Crystal record: Pb3S2Se (Immm)

The starting structure is that of PbS (Fm-3m), with 1/3 of the S replaced by Se in one ordered arrangement.

Method
VASP relaxed the cell in PBEsol, with PBE PAW potentials (S, Se, Pb_d), a 450 eV cutoff, Gaussian smearing of 0.02 eV. A copy was also relaxed with the machine-learned potential MACE-MPA-0.

Computing times, on virtual CPUs of a shared server
Method | k-points | One run
PBEsol (VASP) | 6×6×6 | 4.6 min on 1 CPU
MACE-MPA-0 | n/a | under 1 s on 1 CPU
One run is the wall time to compute the 6-atom cell from scratch, at fixed geometry with those k-points, plus any analysis of its bands, orbitals and charges, which differs between methods.

Spin-orbit coupling is left out of the properties listed below, though the crystal holds Pb. The formation energy's elemental references include the S8 molecule.

Structure
data_Pb3S2Se
_symmetry_space_group_name_H-M 'Immm'
_symmetry_Int_Tables_number 71
_cell_length_a 4.218
_cell_length_b 5.978
_cell_length_c 12.664
_cell_angle_alpha 90
_cell_angle_beta 90
_cell_angle_gamma 90
loop_
_atom_site_label
_atom_site_fract_x
_atom_site_fract_y
_atom_site_fract_z
S1 0 0.5 0.165
Se1 0.5 0 0
Pb1 0 0 0.1729
Pb2 0 0 0.5

Pb has 4 S at 2.94 to 2.99 and 2 Se at 2.99 to 3.04 Å.

Properties
Property | Method and value
Band gap (eV) | PBEsol gives 0.17
Formation energy (eV/atom) | PBEsol gives −0.542, MACE-MPA-0 gives −0.552
Volume per atom (Å³) | PBEsol gives 26.61, MACE-MPA-0 gives 28.25
Bulk modulus (GPa) | MACE-MPA-0 gives 48

The PBEsol gap is so narrow that the bands may be crossed or inverted.

Stability
At 0 K, MACE-MPA-0 finds a vibration that is very soft or unstable.